Relaxed structures: Sb2Se3

Biaxial strain was applied to a sheet of Sb2Se3 in its plane. Positive strain is tensile. Only the atoms relaxed in the strained cells.

A sheet of Sb2Se3, +1% biaxial strain in its plane, relaxed in PBEsol (VASP):
10
Lattice="10.0672 0 0 0 4.0097 0 0 0 18.0515" pbc="T T F"
Se 8.245 3.007 6.072
Sb 9.729 1.002 7.199
Se 5.003 1.002 7.255
Sb 6.53 3.007 8.343
Se 1.601 3.007 8.569
Se 8.466 1.002 9.483
Sb 3.537 1.002 9.709
Se 5.064 3.007 10.797
Sb 0.338 3.007 10.852
Se 1.822 1.002 11.979

A sheet of Sb2Se3, +2% biaxial strain in its plane, relaxed in PBEsol (VASP):
10
Lattice="10.1668 0 0 0 4.0494 0 0 0 18.0515" pbc="T T F"
Se 8.311 3.037 6.122
Sb 9.805 1.012 7.223
Se 5.139 1.012 7.262
Sb 6.612 3.037 8.383
Se 1.598 3.037 8.539
Se 8.569 1.012 9.513
Sb 3.555 1.012 9.669
Sb 0.361 3.037 10.828
Se 5.028 3.037 10.79
Se 1.856 1.012 11.929

A sheet of Sb2Se3, +4% biaxial strain in its plane, relaxed in PBEsol (VASP):
10
Lattice="10.3662 0 0 0 4.1288 0 0 0 18.0515" pbc="T T F"
Se 8.451 3.097 6.217
Se 5.398 1.032 7.295
Sb 9.964 1.032 7.264
Se 1.587 3.097 8.486
Sb 6.777 3.097 8.46
Sb 3.59 1.032 9.591
Se 8.78 1.032 9.566
Sb 0.402 3.097 10.788
Se 4.968 3.097 10.757
Se 1.915 1.032 11.834
